Relaxed structures from a DFT study of Co on Zr's site in HfZrO4 (Cmmm)

They can include metastable forms and reference structures, such as a clean host or a free molecule. Learned potentials proposed many of the starting structures, and made any amorphous part.

A periodic cell (CoHf12O48Zr11, charge -1), relaxed in r2SCAN:
72
Lattice="6.855 -6.8707 0 -6.855 -6.8707 0 0 0 -9.7154" pbc="T T T"
Hf -3.427 -10.22 -9.696
Hf -6.79 -6.871 -9.701
Hf -0.063 -6.872 -9.698
O 2.072 -6.871 -9.711
O 4.787 -6.872 -9.712
Hf -3.427 -3.523 -9.694
O -4.729 -6.876 -9.61
O -2.123 -6.878 -9.613
O -0.017 -12.413 -8.1
Zr 0 -10.307 -8.1
O 3.429 -9.032 -8.099
O -3.428 -8.873 -8.098
O 0.021 -8.202 -8.098
Co -3.426 -6.876 -8.099
Zr 3.43 -6.872 -8.101
O 0.018 -5.543 -8.097
O -3.427 -4.866 -8.1
O 3.43 -4.707 -8.099
Zr -0.001 -3.433 -8.099
O -0.018 -1.329 -8.1
O -4.728 -6.876 -6.589
O -2.121 -6.877 -6.586
O -1.342 -10.292 -6.478
O 1.344 -10.321 -6.479
Hf -3.426 -10.225 -6.5
Hf -6.791 -6.872 -6.5
Hf -0.057 -6.873 -6.497
O 2.072 -6.87 -6.488
O 4.788 -6.872 -6.488
Hf -3.427 -3.522 -6.504
O -1.343 -3.45 -6.476
O 1.344 -3.424 -6.478
O 0.035 -12.422 -4.871
Zr 0.002 -10.307 -4.865
O 3.429 -8.997 -4.883
O -0.028 -8.193 -4.869
Zr -3.423 -6.872 -4.938
Zr 3.432 -6.873 -4.877
O -0.031 -5.551 -4.87
O 3.43 -4.746 -4.885
Zr 0.001 -3.436 -4.864
O 0.034 -1.322 -4.869
O -3.428 -8.976 -4.841
O -3.426 -4.766 -4.843
O -1.342 -10.331 -3.243
O 1.345 -10.287 -3.242
Hf 3.428 -10.278 -3.24
Hf -6.821 -6.871 -3.242
O -4.763 -6.871 -3.241
O -2.087 -6.872 -3.243
Hf -0.028 -6.872 -3.241
O 2.077 -6.869 -3.244
O 4.782 -6.87 -3.242
O 1.345 -3.461 -3.243
Hf 3.429 -3.469 -3.24
O -1.343 -3.415 -3.242
O 0.034 -12.422 -1.615
Zr 0.002 -10.306 -1.619
O -3.427 -8.978 -1.644
O 3.428 -8.996 -1.603
O -0.027 -8.193 -1.618
Zr 3.428 -6.873 -1.606
O -0.03 -5.551 -1.616
O -3.425 -4.767 -1.641
O 3.428 -4.746 -1.6
Zr 0.002 -3.437 -1.619
O 0.033 -1.322 -1.617
Zr -3.426 -6.872 -1.548
O -1.342 -10.291 -0.006
O 1.344 -10.322 -0.005
O -1.342 -3.45 -0.008
O 1.343 -3.422 -0.006

A periodic cell (CoHf12O48Zr11, charge -1, atomic moments summing to 2 μB), relaxed in r2SCAN:
72
Lattice="6.855 -6.8707 0 -6.855 -6.8707 0 0 0 -9.7154" pbc="T T T"
Hf -3.426 -10.257 -9.692
Hf -6.81 -6.872 -9.708
Hf -0.052 -6.872 -9.696
Hf -3.426 -3.487 -9.692
O -4.743 -6.872 -9.638
O -2.133 -6.873 -9.594
O -0.012 -12.413 -8.104
Zr 0.002 -10.307 -8.1
O -3.426 -8.974 -8.1
O 3.429 -8.99 -8.1
O 0.015 -8.201 -8.096
Co -3.426 -6.875 -8.101
Zr 3.429 -6.872 -8.1
O 0.015 -5.543 -8.096
O -3.426 -4.768 -8.1
O 3.429 -4.752 -8.1
Zr 0.001 -3.437 -8.1
O -0.012 -1.331 -8.104
O -4.718 -6.873 -6.607
O -2.108 -6.873 -6.561
Hf -3.426 -10.257 -6.507
O -1.339 -10.306 -6.476
O 1.343 -10.307 -6.478
Hf -6.8 -6.872 -6.504
Hf -0.041 -6.872 -6.492
O 2.075 -6.872 -6.48
O 4.794 -6.872 -6.483
Hf -3.426 -3.487 -6.508
O -1.339 -3.438 -6.476
O 1.343 -3.437 -6.479
O 0.045 -12.423 -4.873
Zr 0.004 -10.307 -4.864
O -3.431 -8.981 -4.853
O 3.43 -8.987 -4.865
O -0.026 -8.193 -4.863
Zr -3.422 -6.873 -4.931
Zr 3.434 -6.872 -4.87
O -0.026 -5.551 -4.864
O -3.431 -4.763 -4.854
O 3.43 -4.758 -4.865
Zr 0.004 -3.438 -4.864
O 0.044 -1.321 -4.873
O -1.341 -10.324 -3.244
O 1.345 -10.292 -3.239
Hf 3.429 -10.286 -3.242
Hf -6.823 -6.872 -3.245
O -4.761 -6.872 -3.238
O -2.091 -6.872 -3.246
Hf -0.029 -6.871 -3.238
O 2.071 -6.872 -3.242
O 4.788 -6.872 -3.241
O 1.345 -3.454 -3.239
Hf 3.429 -3.459 -3.241
O -1.341 -3.42 -3.244
O 0.029 -12.421 -1.62
Zr -0.001 -10.308 -1.619
O -3.422 -8.98 -1.631
O 3.428 -8.986 -1.619
O -0.041 -8.192 -1.611
Zr -3.43 -6.872 -1.554
Zr 3.424 -6.872 -1.613
O -0.042 -5.552 -1.61
O -3.422 -4.763 -1.63
O 3.428 -4.758 -1.618
Zr -0.001 -3.436 -1.619
O 0.03 -1.323 -1.62
O -1.341 -10.307 -0.006
O 1.342 -10.309 -0.008
O 2.064 -6.872 0
O 4.785 -6.872 -0.004
O -1.341 -3.436 -0.006
O 1.342 -3.435 -0.007

A periodic cell (CoHf12O48Zr11, charge -1, atomic moments summing to 3.9 μB), relaxed in r2SCAN:
72
Lattice="6.855 -6.8707 0 -6.855 -6.8707 0 0 0 -9.7154" pbc="T T T"
Hf -3.43 -10.253 -9.695
O -4.786 -6.871 -9.712
Hf -0.04 -6.872 -9.698
Hf -3.43 -3.49 -9.696
O -2.123 -6.873 -9.606
O -0.014 -12.415 -8.105
Zr 0.002 -10.307 -8.1
O -3.426 -8.964 -8.099
O 3.43 -8.997 -8.1
O 0.017 -8.199 -8.095
Co -3.426 -6.873 -8.1
Zr 3.429 -6.872 -8.1
O 0.016 -5.545 -8.095
O -3.425 -4.779 -8.101
O 3.428 -4.747 -8.1
Zr 0.001 -3.437 -8.1
O -0.013 -1.328 -8.105
O -4.729 -6.871 -6.594
Hf -3.421 -10.255 -6.504
O -1.337 -10.304 -6.474
O 1.347 -10.312 -6.481
Hf -6.812 -6.871 -6.502
O -2.066 -6.873 -6.487
Hf -0.036 -6.872 -6.48
O 2.084 -6.873 -6.481
O 4.792 -6.872 -6.484
Hf -3.421 -3.491 -6.505
O -1.336 -3.441 -6.474
O 1.347 -3.433 -6.481
O 0.034 -12.422 -4.873
Zr 0.01 -10.305 -4.863
O -3.442 -8.981 -4.854
O 3.431 -8.989 -4.868
O 0.004 -8.198 -4.854
Zr -3.403 -6.871 -4.919
Zr 3.429 -6.872 -4.869
O 0.004 -5.546 -4.854
O -3.441 -4.762 -4.853
O 3.432 -4.756 -4.867
Zr 0.009 -3.439 -4.863
O 0.035 -1.322 -4.874
O -2.087 -6.872 -3.251
O -1.343 -10.315 -3.249
O 1.346 -10.3 -3.235
Hf 3.429 -10.289 -3.242
Hf -6.831 -6.872 -3.248
O -4.764 -6.873 -3.232
Hf -0.021 -6.872 -3.236
O 2.076 -6.872 -3.24
O 4.782 -6.872 -3.244
Hf 3.429 -3.456 -3.242
O -1.343 -3.428 -3.249
O 1.346 -3.445 -3.235
O -0.001 -12.417 -1.631
Zr -0.006 -10.309 -1.621
O -3.411 -8.981 -1.631
O 3.426 -8.988 -1.617
O -0.031 -8.192 -1.611
Zr -3.448 -6.872 -1.565
Zr 3.428 -6.872 -1.614
O -0.032 -5.551 -1.61
O -3.409 -4.763 -1.63
O 3.427 -4.755 -1.616
Zr -0.006 -3.434 -1.621
O -0.002 -1.327 -1.63
O -1.344 -10.304 -0.002
O 1.34 -10.312 -0.01
Hf -6.816 -6.872 -0.004
O 2.066 -6.872 0
O 4.774 -6.872 -0.003
O -1.344 -3.44 -0.002
O 1.34 -3.431 -0.009

A periodic cell (CoHf12O48Zr11, charge +1, atomic moments summing to 1.9 μB), relaxed in r2SCAN:
72
Lattice="6.855 -6.8707 0 -6.855 -6.8707 0 0 0 -9.7154" pbc="T T T"
Hf -6.834 -6.871 -9.696
Hf -0.01 -6.872 -9.694
O 2.072 -6.872 -9.712
O 4.783 -6.872 -9.711
O -4.702 -6.872 -9.555
O -2.17 -6.87 -9.521
O -0.016 -12.416 -8.1
Zr 0.002 -10.306 -8.1
O 3.428 -9.045 -8.1
O -3.423 -8.801 -8.1
O 0.02 -8.197 -8.1
Co -3.427 -6.88 -8.099
Zr 3.428 -6.876 -8.099
O 0.018 -5.546 -8.101
O -3.428 -4.934 -8.1
O 3.429 -4.698 -8.099
Zr 0.001 -3.435 -8.1
O -0.015 -1.326 -8.098
O -4.681 -6.875 -6.679
O -2.15 -6.874 -6.643
Hf -3.425 -10.269 -6.471
O -1.348 -10.288 -6.482
O 1.351 -10.322 -6.482
Hf -6.844 -6.87 -6.506
Hf -0.018 -6.871 -6.503
O 2.075 -6.871 -6.488
O 4.786 -6.871 -6.487
Hf -3.425 -3.486 -6.477
O -1.348 -3.454 -6.481
O 1.353 -3.419 -6.484
O 0.061 -12.428 -4.88
Zr 0.004 -10.305 -4.864
O -3.431 -8.966 -4.851
O 3.429 -9.002 -4.883
O -0.053 -8.184 -4.875
Zr -3.399 -6.875 -4.896
Zr 3.425 -6.876 -4.866
O -0.053 -5.557 -4.876
O -3.432 -4.782 -4.854
O 3.429 -4.743 -4.883
Zr 0.004 -3.436 -4.865
O 0.06 -1.313 -4.88
O -1.344 -10.339 -3.244
O 1.347 -10.275 -3.24
Hf 3.429 -10.297 -3.243
Hf -6.83 -6.871 -3.244
O -4.747 -6.873 -3.242
O -2.103 -6.872 -3.241
Hf -0.02 -6.87 -3.24
O 2.076 -6.872 -3.24
O 4.783 -6.872 -3.244
O 1.347 -3.468 -3.24
O -1.344 -3.404 -3.244
Hf 3.429 -3.447 -3.241
O 0.057 -12.428 -1.609
Zr -0.001 -10.307 -1.62
O -3.419 -8.965 -1.631
O 3.429 -9.003 -1.602
O -0.057 -8.184 -1.605
Zr -3.45 -6.872 -1.586
Zr 3.434 -6.877 -1.617
O -0.057 -5.558 -1.604
O -3.42 -4.78 -1.632
O 3.429 -4.744 -1.601
Zr -0.002 -3.434 -1.62
O 0.056 -1.314 -1.609
Hf -3.427 -10.27 -0.012
O -1.349 -10.289 -0.001
O 1.35 -10.325 -0.004
Hf -3.427 -3.486 -0.007
O -1.349 -3.452 -0.001
O 1.351 -3.416 -0.002

A periodic cell (CoHf12O48Zr11, charge +1, atomic moments summing to 3.8 μB), relaxed in r2SCAN:
72
Lattice="6.855 -6.8707 0 -6.855 -6.8707 0 0 0 -9.7154" pbc="T T T"
Hf -3.426 -10.285 -9.694
Hf 0.029 -6.872 -9.696
Hf 6.847 -6.872 -9.701
Hf -3.426 -3.463 -9.691
O -4.692 -6.874 -9.522
O -2.194 -6.877 -9.457
O 0 -12.422 -8.099
Zr 0.002 -10.307 -8.099
O -3.426 -8.991 -8.1
O 3.429 -8.975 -8.1
O 0.005 -8.193 -8.1
Co -3.426 -6.886 -8.099
Zr 3.429 -6.872 -8.1
O 0.004 -5.551 -8.101
O -3.426 -4.75 -8.1
O 3.429 -4.767 -8.1
Zr 0.001 -3.436 -8.099
O -0.002 -1.322 -8.099
O -4.657 -6.876 -6.742
O -2.16 -6.874 -6.676
Hf -3.426 -10.284 -6.506
O -1.341 -10.325 -6.475
O 1.344 -10.283 -6.478
Hf 0.011 -6.872 -6.499
O 2.073 -6.871 -6.479
O 4.789 -6.871 -6.476
Hf 6.829 -6.872 -6.504
Hf -3.425 -3.464 -6.509
O 1.344 -3.459 -6.478
O -1.34 -3.418 -6.474
O 0.088 -12.434 -4.886
Zr 0.006 -10.306 -4.868
O -3.434 -8.956 -4.879
O 3.427 -8.985 -4.852
O -0.071 -8.179 -4.875
Zr -3.392 -6.872 -4.877
O -0.072 -5.563 -4.875
O -3.434 -4.789 -4.879
O 3.427 -4.758 -4.853
Zr 0.006 -3.437 -4.867
O 0.087 -1.309 -4.886
Zr 3.418 -6.873 -4.848
O -1.344 -10.326 -3.246
O 1.347 -10.289 -3.238
Hf 3.429 -10.29 -3.242
Hf -6.831 -6.871 -3.248
O -4.737 -6.872 -3.238
O -2.114 -6.871 -3.244
Hf -0.02 -6.871 -3.237
O 2.06 -6.871 -3.237
O 4.799 -6.871 -3.247
O 1.347 -3.455 -3.238
Hf 3.429 -3.453 -3.243
O -1.344 -3.418 -3.246
O 0.075 -12.434 -1.609
Zr -0.003 -10.309 -1.617
O -3.418 -8.956 -1.605
O 3.43 -8.985 -1.632
O -0.084 -8.18 -1.599
Zr -3.46 -6.872 -1.604
Zr 3.441 -6.873 -1.636
O -0.085 -5.563 -1.598
O -3.418 -4.788 -1.604
O 3.431 -4.758 -1.632
Zr -0.003 -3.434 -1.617
O 0.075 -1.308 -1.609
O -1.341 -10.33 -0.006
O 1.343 -10.288 -0.01
O 2.069 -6.871 -0.009
O 4.786 -6.871 -0.006
O 1.343 -3.454 -0.009
O -1.34 -3.412 -0.006

A periodic cell (CoHf12O48Zr11, charge +3), relaxed in r2SCAN:
72
Lattice="6.855 -6.8707 0 -6.855 -6.8707 0 0 0 -9.7154" pbc="T T T"
O -1.388 -10.256 -9.685
O 1.343 -10.281 -9.705
Hf 0.005 -6.854 -9.689
O 2.088 -6.858 -9.71
O 4.755 -6.873 -9.71
Hf 6.735 -6.908 -9.684
O -1.361 -3.439 -9.702
O -2.098 -6.744 -9.522
O -4.572 -7.208 -9.414
O -3.976 -8.301 -8.654
O 0.032 -12.419 -8.136
Zr -0.01 -10.312 -8.089
O 3.422 -9.01 -8.075
O 0.025 -8.187 -8.087
Zr 3.406 -6.882 -8.074
O 0.061 -5.536 -8.078
O -3.456 -4.853 -8.103
O 3.415 -4.657 -8.106
Zr -0.002 -3.424 -8.088
O -0.03 -1.321 -8.074
Co -3.301 -6.639 -8.05
O -2.122 -6.868 -6.698
O -4.657 -6.762 -6.62
O -1.397 -10.291 -6.49
O 1.335 -10.313 -6.469
Hf 0.048 -6.859 -6.482
Hf -6.778 -6.842 -6.501
O 4.807 -6.818 -6.487
O -1.364 -3.463 -6.481
O 1.373 -3.421 -6.476
O 2.117 -6.848 -6.448
Hf -3.447 -3.456 -6.443
Hf 3.411 -3.651 -6.314
Zr -0.016 -10.301 -4.85
O -3.428 -9.014 -4.904
O -0.038 -8.184 -4.884
Zr -3.511 -6.9 -4.925
O -0.022 -5.546 -4.872
O -3.414 -4.803 -4.854
Zr -0.018 -3.413 -4.859
O 0.089 -1.296 -4.871
O 0.066 -12.418 -4.848
O 3.434 -9.032 -4.848
Zr 3.53 -6.967 -4.837
O 3.428 -4.819 -4.774
O -2.063 -6.885 -3.304
Hf 0.039 -6.872 -3.256
O 2.104 -6.907 -3.25
Hf -3.436 -10.25 -3.215
O -1.359 -10.328 -3.228
O 1.333 -10.283 -3.228
Hf -6.784 -6.862 -3.216
O -4.687 -6.888 -3.201
O 4.819 -6.892 -3.204
Hf -3.445 -3.499 -3.227
O -1.363 -3.427 -3.24
O 1.341 -3.443 -3.236
Zr -3.211 -6.873 -1.663
O 0.092 -12.436 -1.554
Zr -0.013 -10.305 -1.604
O -3.403 -8.96 -1.628
O 3.43 -9.009 -1.619
O -0.083 -8.176 -1.599
Zr 3.405 -6.911 -1.638
O -0.062 -5.56 -1.622
O -3.459 -4.807 -1.58
O 3.417 -4.749 -1.621
Zr -0.024 -3.435 -1.62
O 0.055 -1.317 -1.59
Hf 3.402 -3.49 -0.088
Hf 3.423 -10.283 -0.012
O 1.341 -3.445 -0.009

A periodic cell (CoHf12O48Zr11, charge +3, atomic moments summing to 3.6 μB), relaxed in r2SCAN:
72
Lattice="6.855 -6.8707 0 -6.855 -6.8707 0 0 0 -9.7154" pbc="T T T"
O -1.352 -10.298 -9.712
O 1.356 -10.315 -9.713
Hf 0.024 -6.872 -9.703
O 2.076 -6.872 -9.711
O 4.779 -6.872 -9.712
Hf 6.824 -6.872 -9.702
O -1.352 -3.445 -9.713
O 1.356 -3.428 -9.713
O -4.674 -6.872 -9.469
O -2.175 -6.871 -9.486
O -0.003 -12.419 -8.1
Zr 0.002 -10.307 -8.099
O 3.429 -9.038 -8.099
O -3.426 -8.803 -8.099
O 0.006 -8.195 -8.1
Co -3.426 -6.874 -8.099
Zr 3.429 -6.873 -8.1
O 0.006 -5.549 -8.1
O -3.426 -4.937 -8.099
O 3.429 -4.705 -8.1
Zr 0.002 -3.436 -8.1
O -0.002 -1.324 -8.1
O -4.677 -6.871 -6.712
O -2.179 -6.872 -6.73
O -1.353 -10.3 -6.487
O 1.355 -10.316 -6.487
Hf 0.035 -6.872 -6.498
O 2.079 -6.872 -6.487
O 4.781 -6.872 -6.489
Hf 6.833 -6.872 -6.497
Hf -3.426 -3.44 -6.456
O -1.352 -3.444 -6.486
O 1.356 -3.428 -6.487
Hf 3.429 -3.436 -6.454
O 0.074 -12.432 -4.883
Zr 0.002 -10.306 -4.86
O -3.421 -8.952 -4.872
O 3.427 -8.998 -4.869
O -0.074 -8.181 -4.884
Zr -3.433 -6.872 -4.864
Zr 3.434 -6.873 -4.851
O -0.074 -5.562 -4.884
O -3.421 -4.792 -4.872
O 3.427 -4.746 -4.868
Zr 0.002 -3.438 -4.86
O 0.074 -1.312 -4.883
Hf -3.426 -10.305 -3.242
O -1.346 -10.334 -3.242
O 1.349 -10.281 -3.243
Hf -6.837 -6.872 -3.241
O -4.738 -6.872 -3.241
O -2.113 -6.872 -3.241
Hf -0.014 -6.872 -3.243
O 2.071 -6.873 -3.244
O 4.788 -6.872 -3.24
O 1.349 -3.463 -3.243
Hf -3.426 -3.438 -3.242
O -1.346 -3.41 -3.242
O 0.076 -12.433 -1.6
Zr 0.001 -10.309 -1.624
O -3.43 -8.953 -1.612
O 3.431 -8.999 -1.615
O -0.071 -8.183 -1.602
Zr -3.418 -6.872 -1.616
Zr 3.424 -6.873 -1.633
O -0.071 -5.561 -1.602
O -3.431 -4.792 -1.612
O 3.432 -4.746 -1.616
Zr 0.001 -3.435 -1.624
O 0.077 -1.31 -1.6
Hf -3.426 -3.44 -0.027
Hf 3.429 -3.436 -0.029

A periodic cell (CoHf12O48Zr11, charge +3, atomic moments summing to 1.8 μB), relaxed in r2SCAN:
72
Lattice="6.855 -6.8707 0 -6.855 -6.8707 0 0 0 -9.7154" pbc="T T T"
O -1.354 -10.285 -9.713
Hf -0.002 -6.871 -9.696
O 2.076 -6.872 -9.713
O -1.354 -3.457 -9.713
O 1.358 -3.414 -9.714
Hf 0.001 -0.001 -9.696
O -4.681 -6.872 -9.52
O -2.167 -6.872 -9.527
O -0.015 -12.415 -8.1
Zr 0.002 -10.307 -8.099
O 3.429 -9.046 -8.099
O -3.426 -8.779 -8.1
O 0.018 -8.198 -8.1
Co -3.426 -6.876 -8.099
Zr 3.429 -6.874 -8.099
O 0.019 -5.544 -8.1
O -3.426 -4.96 -8.099
O 3.429 -4.698 -8.099
Zr 0.001 -3.436 -8.1
O -0.015 -1.327 -8.1
O -4.683 -6.872 -6.672
O -2.17 -6.872 -6.678
Hf -3.426 -10.29 -6.454
O -1.355 -10.285 -6.486
O 1.357 -10.328 -6.486
Hf -6.851 -6.871 -6.504
Hf 0.002 -6.871 -6.504
O 2.076 -6.872 -6.484
O 4.782 -6.872 -6.487
Hf -3.426 -3.461 -6.457
O -1.354 -3.457 -6.485
O 1.358 -3.415 -6.487
O 0.061 -12.427 -4.88
Zr 0.002 -10.306 -4.864
O -3.424 -8.96 -4.86
O 3.428 -9 -4.876
O -0.059 -8.185 -4.88
Zr -3.428 -6.873 -4.875
Zr 3.431 -6.875 -4.859
O -0.059 -5.557 -4.88
O -3.424 -4.786 -4.86
O 3.427 -4.746 -4.875
Zr 0.002 -3.437 -4.864
O 0.061 -1.315 -4.881
O -1.346 -10.335 -3.242
O 1.349 -10.278 -3.243
Hf -6.836 -6.871 -3.242
O -4.75 -6.872 -3.24
O -2.101 -6.872 -3.242
Hf -0.015 -6.871 -3.243
O 2.074 -6.873 -3.242
O 4.785 -6.873 -3.242
O 1.349 -3.465 -3.243
Hf -3.426 -3.437 -3.242
O -1.346 -3.408 -3.241
Hf 3.429 -3.436 -3.242
O 0.062 -12.428 -1.604
Zr 0.001 -10.307 -1.621
O -3.428 -8.96 -1.624
O 3.43 -9.001 -1.608
O -0.058 -8.186 -1.604
Zr -3.422 -6.873 -1.605
Zr 3.428 -6.875 -1.624
O -0.058 -5.557 -1.604
O -3.428 -4.785 -1.624
O 3.43 -4.745 -1.609
Zr 0.001 -3.435 -1.621
O 0.062 -1.315 -1.604
Hf -3.426 -10.29 -0.03
O 1.357 -10.328 0.001
O 4.782 -6.872 0.001
Hf -3.426 -3.461 -0.026

A periodic cell (CoHf12O48Zr11, charge -3, atomic moments summing to 2 μB), relaxed in r2SCAN:
72
Lattice="6.855 -6.8707 0 -6.855 -6.8707 0 0 0 -9.7154" pbc="T T T"
Hf -3.424 -10.238 -9.68
Hf -6.813 -6.872 -9.714
Hf -0.037 -6.872 -9.714
Hf -3.424 -3.506 -9.68
O -0.035 -12.408 -8.1
Zr 0.002 -10.308 -8.099
O -3.426 -9.012 -8.099
O 3.429 -8.984 -8.1
O 0.038 -8.206 -8.1
Co -3.426 -6.871 -8.097
Zr 3.429 -6.872 -8.1
O 0.038 -5.538 -8.1
O 3.429 -4.76 -8.1
O -3.426 -4.732 -8.1
Zr 0.002 -3.436 -8.1
O -0.036 -1.335 -8.1
O -1.337 -10.296 -6.476
O 1.338 -10.319 -6.472
Hf -3.428 -10.239 -6.519
Hf -6.815 -6.872 -6.486
Hf -0.039 -6.872 -6.485
O 2.091 -6.872 -6.478
O 4.766 -6.872 -6.479
Hf -3.428 -3.506 -6.519
O -1.337 -3.449 -6.477
O 1.338 -3.425 -6.473
O -4.855 -6.872 -6.385
O -2 -6.872 -6.39
Zr -3.426 -6.872 -4.96
Zr -0.004 -10.308 -4.862
O -3.424 -8.999 -4.85
O 3.432 -8.988 -4.862
O 0.042 -8.208 -4.851
Zr 3.429 -6.872 -4.867
O 0.042 -5.536 -4.851
O 3.432 -4.757 -4.862
O -3.425 -4.745 -4.85
Zr -0.004 -3.436 -4.862
O -0.045 -12.407 -4.849
O -0.045 -1.337 -4.849
O -1.342 -10.291 -3.238
O 1.346 -10.323 -3.246
Hf 3.429 -10.29 -3.243
Hf -6.815 -6.872 -3.241
O -4.789 -6.872 -3.241
O -2.063 -6.872 -3.241
Hf -0.037 -6.872 -3.243
O 2.083 -6.872 -3.243
O 4.776 -6.872 -3.24
O -1.342 -3.453 -3.238
Hf 3.429 -3.454 -3.243
O 1.345 -3.42 -3.246
O -0.039 -12.407 -1.634
Zr 0.007 -10.307 -1.622
O -3.427 -9 -1.634
O 3.426 -8.988 -1.622
O 0.048 -8.207 -1.635
Zr 3.429 -6.872 -1.617
O 0.048 -5.536 -1.635
O 3.426 -4.756 -1.622
O -3.427 -4.745 -1.634
Zr 0.008 -3.437 -1.622
O -0.039 -1.337 -1.633
Zr -3.427 -6.872 -1.523
O -4.851 -6.872 -0.092
O -1.998 -6.872 -0.099
O -1.335 -10.295 -0.012
O 1.34 -10.32 -0.008
O 2.092 -6.872 -0.005
O 4.767 -6.872 -0.007
O -1.335 -3.449 -0.012
O 1.34 -3.424 -0.008

A periodic cell (CoHf12O48Zr11, atomic moments summing to 1 μB), relaxed in r2SCAN:
72
Lattice="6.855 -6.8707 0 -6.855 -6.8707 0 0 0 -9.7154" pbc="T T T"
Hf -6.805 -6.872 -9.698
Hf -0.047 -6.872 -9.696
O 2.07 -6.872 -9.71
O 4.788 -6.872 -9.71
Hf -3.426 -3.506 -9.714
O -4.707 -6.873 -9.584
O -2.146 -6.873 -9.581
O -0.016 -12.414 -8.1
Zr 0.002 -10.307 -8.1
O 3.429 -9.047 -8.1
O -3.426 -8.814 -8.1
O 0.019 -8.201 -8.1
Co -3.426 -6.874 -8.1
Zr 3.429 -6.873 -8.1
O 0.018 -5.543 -8.099
O -3.426 -4.927 -8.1
O 3.429 -4.696 -8.1
Zr 0.001 -3.436 -8.1
O -0.015 -1.33 -8.1
O -4.705 -6.873 -6.619
O -2.145 -6.873 -6.615
O -1.346 -10.287 -6.481
O 1.349 -10.327 -6.481
Hf -3.426 -10.241 -6.484
Hf -6.805 -6.872 -6.503
Hf -0.046 -6.872 -6.502
O 2.071 -6.872 -6.489
O 4.788 -6.872 -6.49
Hf -3.426 -3.506 -6.486
O -1.346 -3.456 -6.48
O 1.349 -3.416 -6.481
O 0.043 -12.424 -4.873
Zr 0.002 -10.307 -4.864
O 3.43 -9.001 -4.889
O -0.039 -8.19 -4.872
Zr -3.424 -6.872 -4.914
Zr 3.43 -6.873 -4.875
O -0.039 -5.554 -4.872
O 3.43 -4.743 -4.889
Zr 0.002 -3.437 -4.864
O 0.043 -1.32 -4.872
O -3.428 -8.973 -4.84
O -3.428 -4.771 -4.841
O -1.342 -10.336 -3.242
O 1.346 -10.279 -3.242
Hf 3.429 -10.282 -3.242
Hf -6.829 -6.872 -3.242
O -4.76 -6.872 -3.241
O -2.091 -6.872 -3.242
Hf -0.022 -6.872 -3.241
O 2.079 -6.871 -3.242
O 4.779 -6.872 -3.242
O 1.346 -3.466 -3.242
Hf 3.429 -3.462 -3.241
O -1.342 -3.408 -3.243
O 0.043 -12.424 -1.612
Zr 0.001 -10.307 -1.619
O -3.425 -8.973 -1.644
O 3.428 -9.001 -1.595
O -0.04 -8.19 -1.612
Zr -3.427 -6.872 -1.57
Zr 3.428 -6.873 -1.609
O -0.04 -5.553 -1.611
O -3.425 -4.771 -1.644
O 3.428 -4.743 -1.594
Zr 0.001 -3.437 -1.619
O 0.043 -1.32 -1.612
O -1.346 -10.286 -0.003
O 1.349 -10.328 -0.003
Hf -3.426 -10.24 0.001
O -1.346 -3.457 -0.003
O 1.349 -3.416 -0.003

A periodic cell (CoHf12O48Zr11, atomic moments summing to 2.9 μB), relaxed in r2SCAN:
72
Lattice="6.855 -6.8707 0 -6.855 -6.8707 0 0 0 -9.7154" pbc="T T T"
Hf -3.426 -10.271 -9.696
Hf -6.828 -6.872 -9.698
Hf -0.023 -6.872 -9.697
Hf -3.426 -3.474 -9.696
O -4.695 -6.873 -9.553
O -2.159 -6.873 -9.549
O -0.008 -12.416 -8.099
Zr 0.002 -10.307 -8.1
O -3.426 -8.978 -8.1
O 3.429 -8.988 -8.1
O 0.012 -8.199 -8.1
Co -3.426 -6.876 -8.1
Zr 3.429 -6.872 -8.099
O 0.011 -5.545 -8.1
O -3.426 -4.765 -8.1
O 3.429 -4.756 -8.1
Zr 0.001 -3.437 -8.1
O -0.008 -1.328 -8.099
O -4.693 -6.873 -6.651
O -2.157 -6.873 -6.646
Hf -3.426 -10.271 -6.503
O -1.34 -10.316 -6.477
O 1.344 -10.298 -6.477
Hf -6.829 -6.872 -6.502
Hf -0.025 -6.872 -6.502
O 2.066 -6.872 -6.481
O 4.792 -6.871 -6.48
Hf -3.426 -3.474 -6.505
O -1.341 -3.428 -6.476
O 1.344 -3.446 -6.477
O 0.062 -12.428 -4.875
Zr 0.003 -10.307 -4.865
O -3.426 -8.97 -4.864
O 3.428 -8.987 -4.861
O -0.057 -8.186 -4.874
Zr -3.424 -6.872 -4.905
Zr 3.429 -6.872 -4.864
O -0.057 -5.558 -4.874
O -3.426 -4.774 -4.864
O 3.428 -4.757 -4.861
Zr 0.002 -3.437 -4.866
O 0.062 -1.316 -4.875
O -1.343 -10.328 -3.243
O 1.346 -10.287 -3.241
Hf 3.429 -10.289 -3.242
Hf -6.828 -6.872 -3.242
O -4.75 -6.872 -3.241
O -2.102 -6.872 -3.243
Hf -0.024 -6.872 -3.241
O 2.067 -6.872 -3.241
O 4.791 -6.871 -3.242
O 1.346 -3.458 -3.242
Hf 3.429 -3.455 -3.242
O -1.343 -3.416 -3.243
O 0.06 -12.428 -1.609
Zr 0.001 -10.308 -1.618
O -3.426 -8.97 -1.62
O 3.43 -8.986 -1.624
O -0.059 -8.187 -1.609
Zr -3.427 -6.872 -1.578
Zr 3.429 -6.872 -1.619
O -0.059 -5.557 -1.608
O -3.425 -4.774 -1.62
O 3.43 -4.758 -1.623
Zr 0.001 -3.436 -1.618
O 0.06 -1.316 -1.61
O -1.341 -10.317 -0.007
O 1.344 -10.298 -0.008
O 2.065 -6.872 -0.003
O 4.792 -6.872 -0.002
O -1.341 -3.427 -0.007
O 1.344 -3.445 -0.007
